Relaxed structures: Zn7Se2Te5

In Zn7Se2Te5, every Zn atom was replaced by Mg or Hg. Each began in the structure of Zn7Se2Te5, and the atoms and the lattice relaxed within its symmetry.

Zn7Se2Te5 (R3m), relaxed in r2SCAN (our DFT code):
{"group": "R3m", "cell": {"a": 4.239, "c": 72.552}, "sites": [["Se", "3a", 0, 0, 0.249], ["Se", "3a", 0, 0, 0.8227], ["Te", "3a", 0, 0, 0.1094], ["Te", "3a", 0, 0, 0.3935], ["Te", "3a", 0, 0, 0.5357], ["Te", "3a", 0, 0, 0.6777], ["Te", "3a", 0, 0, 0.9619], ["Zn", "3a", 0, 0, 0.0731], ["Zn", "3a", 0, 0, 0.2151], ["Zn", "3a", 0, 0, 0.3572], ["Zn", "3a", 0, 0, 0.4992], ["Zn", "3a", 0, 0, 0.6413], ["Zn", "3a", 0, 0, 0.7889], ["Zn", "3a", 0, 0, 0.9254]]}

Zn7Se2Te5 (R3m), relaxed in PBEsol (our DFT code):
{"group": "R3m", "cell": {"a": 4.208, "c": 72.027}, "sites": [["Se", "3a", 0, 0, 0.1772], ["Se", "3a", 0, 0, 0.751], ["Te", "3a", 0, 0, 0.0381], ["Te", "3a", 0, 0, 0.3223], ["Te", "3a", 0, 0, 0.4644], ["Te", "3a", 0, 0, 0.6065], ["Te", "3a", 0, 0, 0.8906], ["Zn", "3a", 0, 0, 0.0746], ["Zn", "3a", 0, 0, 0.2111], ["Zn", "3a", 0, 0, 0.3586], ["Zn", "3a", 0, 0, 0.5009], ["Zn", "3a", 0, 0, 0.6428], ["Zn", "3a", 0, 0, 0.7849], ["Zn", "3a", 0, 0, 0.927]]}

Zn7Se2Te5 (R3m), relaxed in N12 (VASP):
{"group": "R3m", "cell": {"a": 4.222, "c": 72.279}, "sites": [["Se", "3a", 0, 0, 0.1774], ["Se", "3a", 0, 0, 0.751], ["Te", "3a", 0, 0, 0.0379], ["Te", "3a", 0, 0, 0.3222], ["Te", "3a", 0, 0, 0.4644], ["Te", "3a", 0, 0, 0.6065], ["Te", "3a", 0, 0, 0.8907], ["Zn", "3a", 0, 0, 0.0744], ["Zn", "3a", 0, 0, 0.2112], ["Zn", "3a", 0, 0, 0.3585], ["Zn", "3a", 0, 0, 0.5009], ["Zn", "3a", 0, 0, 0.6428], ["Zn", "3a", 0, 0, 0.785], ["Zn", "3a", 0, 0, 0.927]]}

Zn7Se2Te5 (R3m), relaxed in HSE06 (our DFT code):
{"group": "R3m", "cell": {"a": 4.26, "c": 72.979}, "sites": [["Se", "3a", 0, 0, 0.1773], ["Se", "3a", 0, 0, 0.751], ["Te", "3a", 0, 0, 0.0381], ["Te", "3a", 0, 0, 0.3223], ["Te", "3a", 0, 0, 0.4644], ["Te", "3a", 0, 0, 0.6065], ["Te", "3a", 0, 0, 0.8906], ["Zn", "3a", 0, 0, 0.0746], ["Zn", "3a", 0, 0, 0.2111], ["Zn", "3a", 0, 0, 0.3586], ["Zn", "3a", 0, 0, 0.5008], ["Zn", "3a", 0, 0, 0.6428], ["Zn", "3a", 0, 0, 0.7849], ["Zn", "3a", 0, 0, 0.927]]}

Zn7Se2Te5 (R3m), relaxed in PBEsol0+SOC (our DFT code):
{"group": "R3m", "cell": {"a": 4.205, "c": 72.045}, "sites": [["Se", "3a", 0, 0, 0.1772], ["Se", "3a", 0, 0, 0.751], ["Te", "3a", 0, 0, 0.0382], ["Te", "3a", 0, 0, 0.3223], ["Te", "3a", 0, 0, 0.4644], ["Te", "3a", 0, 0, 0.6065], ["Te", "3a", 0, 0, 0.8906], ["Zn", "3a", 0, 0, 0.0747], ["Zn", "3a", 0, 0, 0.2111], ["Zn", "3a", 0, 0, 0.3587], ["Zn", "3a", 0, 0, 0.5009], ["Zn", "3a", 0, 0, 0.6428], ["Zn", "3a", 0, 0, 0.7848], ["Zn", "3a", 0, 0, 0.9269]]}

Mg7Se2Te5 (R3m), relaxed in r2SCAN (our DFT code):
{"group": "R3m", "cell": {"a": 4.464, "c": 76.734}, "sites": [["Mg", "3a", 0, 0, 0.0752], ["Mg", "3a", 0, 0, 0.2103], ["Mg", "3a", 0, 0, 0.359], ["Mg", "3a", 0, 0, 0.5009], ["Mg", "3a", 0, 0, 0.6428], ["Mg", "3a", 0, 0, 0.7846], ["Mg", "3a", 0, 0, 0.9266], ["Se", "3a", 0, 0, 0.1768], ["Se", "3a", 0, 0, 0.7511], ["Te", "3a", 0, 0, 0.0388], ["Te", "3a", 0, 0, 0.3226], ["Te", "3a", 0, 0, 0.4645], ["Te", "3a", 0, 0, 0.6064], ["Te", "3a", 0, 0, 0.8902]]}

Mg7Se2Te5 (R3m), relaxed in PBEsol (our DFT code):
{"group": "R3m", "cell": {"a": 4.447, "c": 76.461}, "sites": [["Mg", "3a", 0, 0, 0.0753], ["Mg", "3a", 0, 0, 0.2102], ["Mg", "3a", 0, 0, 0.3591], ["Mg", "3a", 0, 0, 0.501], ["Mg", "3a", 0, 0, 0.6428], ["Mg", "3a", 0, 0, 0.7846], ["Mg", "3a", 0, 0, 0.9266], ["Se", "3a", 0, 0, 0.1766], ["Se", "3a", 0, 0, 0.751], ["Te", "3a", 0, 0, 0.0389], ["Te", "3a", 0, 0, 0.3227], ["Te", "3a", 0, 0, 0.4645], ["Te", "3a", 0, 0, 0.6064], ["Te", "3a", 0, 0, 0.8902]]}

Mg7Se2Te5 (R3m), relaxed in PBEsol0+SOC (our DFT code):
{"group": "R3m", "cell": {"a": 4.431, "c": 76.188}, "sites": [["Mg", "3a", 0, 0, 0.0734], ["Mg", "3a", 0, 0, 0.2154], ["Mg", "3a", 0, 0, 0.3572], ["Mg", "3a", 0, 0, 0.4991], ["Mg", "3a", 0, 0, 0.6409], ["Mg", "3a", 0, 0, 0.7897], ["Mg", "3a", 0, 0, 0.9247], ["Se", "3a", 0, 0, 0.249], ["Se", "3a", 0, 0, 0.8233], ["Te", "3a", 0, 0, 0.1098], ["Te", "3a", 0, 0, 0.3936], ["Te", "3a", 0, 0, 0.5355], ["Te", "3a", 0, 0, 0.6774], ["Te", "3a", 0, 0, 0.9611]]}

Hg7Se2Te5 (R3m), relaxed in r2SCAN (our DFT code):
{"group": "R3m", "cell": {"a": 4.574, "c": 78.294}, "sites": [["Hg", "3a", 0, 0, 0.0745], ["Hg", "3a", 0, 0, 0.2114], ["Hg", "3a", 0, 0, 0.3585], ["Hg", "3a", 0, 0, 0.5007], ["Hg", "3a", 0, 0, 0.6427], ["Hg", "3a", 0, 0, 0.7851], ["Hg", "3a", 0, 0, 0.9269], ["Se", "3a", 0, 0, 0.1772], ["Se", "3a", 0, 0, 0.7509], ["Te", "3a", 0, 0, 0.038], ["Te", "3a", 0, 0, 0.3223], ["Te", "3a", 0, 0, 0.4644], ["Te", "3a", 0, 0, 0.6066], ["Te", "3a", 0, 0, 0.8908]]}

Hg7Se2Te5 (R3m), relaxed in PBEsol (our DFT code):
{"group": "R3m", "cell": {"a": 4.531, "c": 77.597}, "sites": [["Hg", "3a", 0, 0, 0.0745], ["Hg", "3a", 0, 0, 0.2114], ["Hg", "3a", 0, 0, 0.3585], ["Hg", "3a", 0, 0, 0.5007], ["Hg", "3a", 0, 0, 0.6427], ["Hg", "3a", 0, 0, 0.785], ["Hg", "3a", 0, 0, 0.9269], ["Se", "3a", 0, 0, 0.1772], ["Se", "3a", 0, 0, 0.7508], ["Te", "3a", 0, 0, 0.038], ["Te", "3a", 0, 0, 0.3223], ["Te", "3a", 0, 0, 0.4644], ["Te", "3a", 0, 0, 0.6066], ["Te", "3a", 0, 0, 0.8909]]}

Hg7Se2Te5 (R3m), relaxed in N12 (VASP):
{"group": "R3m", "cell": {"a": 4.572, "c": 78.237}, "sites": [["Hg", "3a", 0, 0, 0.0741], ["Hg", "3a", 0, 0, 0.2117], ["Hg", "3a", 0, 0, 0.3583], ["Hg", "3a", 0, 0, 0.5008], ["Hg", "3a", 0, 0, 0.6427], ["Hg", "3a", 0, 0, 0.7851], ["Hg", "3a", 0, 0, 0.9271], ["Se", "3a", 0, 0, 0.1775], ["Se", "3a", 0, 0, 0.7508], ["Te", "3a", 0, 0, 0.0377], ["Te", "3a", 0, 0, 0.3221], ["Te", "3a", 0, 0, 0.4644], ["Te", "3a", 0, 0, 0.6066], ["Te", "3a", 0, 0, 0.891]]}

Hg7Se2Te5 (R3m), relaxed in HSE06 (our DFT code):
{"group": "R3m", "cell": {"a": 4.569, "c": 78.152}, "sites": [["Hg", "3a", 0, 0, 0.0729], ["Hg", "3a", 0, 0, 0.2149], ["Hg", "3a", 0, 0, 0.3573], ["Hg", "3a", 0, 0, 0.4993], ["Hg", "3a", 0, 0, 0.6416], ["Hg", "3a", 0, 0, 0.7884], ["Hg", "3a", 0, 0, 0.9258], ["Se", "3a", 0, 0, 0.2491], ["Se", "3a", 0, 0, 0.8226], ["Te", "3a", 0, 0, 0.1091], ["Te", "3a", 0, 0, 0.3934], ["Te", "3a", 0, 0, 0.5356], ["Te", "3a", 0, 0, 0.6778], ["Te", "3a", 0, 0, 0.9622]]}
